Relaxed structures: SnSi3O8

In SnSi3O8 at 9 GPa, every Sn atom was replaced by Ti, Ge or Hf. Each began in the structure of SnSi3O8, and the atoms and the lattice relaxed at 9 GPa within its symmetry.

TiSi3O8 (C2), at 9 GPa, relaxed in PBEsol (VASP):
{"group": "C2", "cell": {"a": 6.596, "b": 6.458, "c": 6.298, "beta": 91.11}, "sites": [["O", "4c", 0.0091, 0.7042, 0.7445], ["O", "4c", 0.0179, 0.2894, 0.786], ["O", "4c", 0.201, 0.0108, 0.0331], ["O", "4c", 0.2293, 0.9972, 0.4645], ["Si", "2a", 0, 0.1507, 0], ["Si", "4c", 0.15, 0.4989, 0.7589], ["Ti", "2b", 0, 0.8484, 0.5]]}

GeSi3O8 (C2), at 9 GPa, relaxed in PBEsol (VASP):
{"group": "C2", "cell": {"a": 6.53, "b": 6.493, "c": 6.254, "beta": 90.2}, "sites": [["Ge", "2b", 0, 0.8438, 0.5], ["O", "4c", 0.0119, 0.7024, 0.7361], ["O", "4c", 0.0196, 0.2923, 0.7848], ["O", "4c", 0.2017, 0.0137, 0.0334], ["O", "4c", 0.2182, 0.9936, 0.4688], ["Si", "2a", 0, 0.1542, 0], ["Si", "4c", 0.1548, 0.499, 0.7549]]}

HfSi3O8 (C2), at 9 GPa, relaxed in PBEsol (VASP):
{"group": "C2", "cell": {"a": 6.945, "b": 5.229, "c": 6.253, "beta": 91.48}, "sites": [["Hf", "2b", 0, 0.9423, 0.5], ["O", "4c", 0.0027, 0.7607, 0.2089], ["O", "4c", 0.015, 0.2194, 0.7689], ["O", "4c", 0.2134, 0.5506, 0.5359], ["O", "4c", 0.2406, 0.0026, 0.018], ["Si", "2a", 0, 0.0008, 0], ["Si", "4c", 0.1259, 0.4951, 0.7714]]}
